Computed properties of BaMgCd (P-6m2)

This crystal was derived from BaMgAg (P-6m2) by replacing Ag by Cd.

r2SCAN: meta-GGA DFT (our DFT code), gave the structure
HSE06: hybrid DFT (our DFT code), relaxed for itself

Computing times, on virtual CPUs of a shared AMD EPYC server
Method | k-points | One run
r2SCAN (our DFT code) | 9×9×9 | 45 s on 1 CPU
revTPSS (VASP) | 9×9×9 | not given
HSE06 (our DFT code) | 7×7×7 | 40 s on 4 CPUs
One run is the wall time to compute the 3-atom cell from scratch, at fixed geometry with those k-points, plus any analysis of its bands, orbitals and charges, which differs between methods.

The cell's proportions changed by 27% as it relaxed. A machine-learned potential finds that this structure, once disturbed, distorts and gains at least 26 meV per atom. The plasma energy is the unscreened one, from the bands' slopes on the Fermi surface, which was sampled on a fine grid of its own, and not on the k-mesh. It is not the plasmon's energy, which is shifted by transitions between bands. Among metals that have been measured, Drude fits to optical data mostly come within 10% of such values for simple and noble metals. They are up to about 40% lower for transition metals and their compounds, and lower still for strongly correlated ones. The mean over directions is a root mean square. The product ρλ of resistivity and mean free path follows from the Fermi surface alone, which was sampled on a fine grid of its own, and not on the k-mesh. It assumes one mean free path λ for all electrons, and gives neither ρ nor λ by itself. The smaller it is, the less resistivity a thin film's or wire's surfaces add. As a guide to real films it is rough: among metals that have been measured, fits to resistivity against thickness match it for some, and are larger for most, at times tenfold. The mean over directions is a harmonic one, and can be far from the value in any one direction: here the values in the basal plane and along c differ by a factor of up to 1.7. HSE06 tends to make a metal's bands too wide and its moments too large, so a GGA is often nearer to measurement.

The crystal is hexagonal (P-6m2). Its primitive cell in extended XYZ format, in Å:
3
Lattice="5.3251 0 0 -2.6626 4.6117 0 0 0 4.2014" pbc="T T T"
Mg 0 3.074 2.101
Cd 2.663 1.537 2.101
Ba 0 0 0

At 0 K, r2SCAN finds no imaginary vibration at the zone centre, though the machine-learned potential PET-OMAD-S finds it unstable, with imaginary vibration in a supercell of 48 atoms (down to 50i cm⁻¹).

Property | Method and value
Formation energy (eV/atom) | r2SCAN gives −0.188, HSE06 gives −0.187
Volume per atom (Å³) | r2SCAN gives 34.39, HSE06 gives 35.81
Drude plasma energy (mean over directions), in eV | r2SCAN gives 3.92
Resistivity times mean free path, ρλ (mean over directions), in 10⁻¹⁶ Ω m² | r2SCAN gives 16.3

It has no band gap in r2SCAN, and the states at the Fermi level are mainly Cd p, Ba d and Mg p. It has none in HSE06 either. LDA in the program VASP disagrees on the volume per atom, giving 30.02 Å³. Local-orbital BLYP in the program SIESTA disagrees on the formation energy, giving −0.342 eV/atom.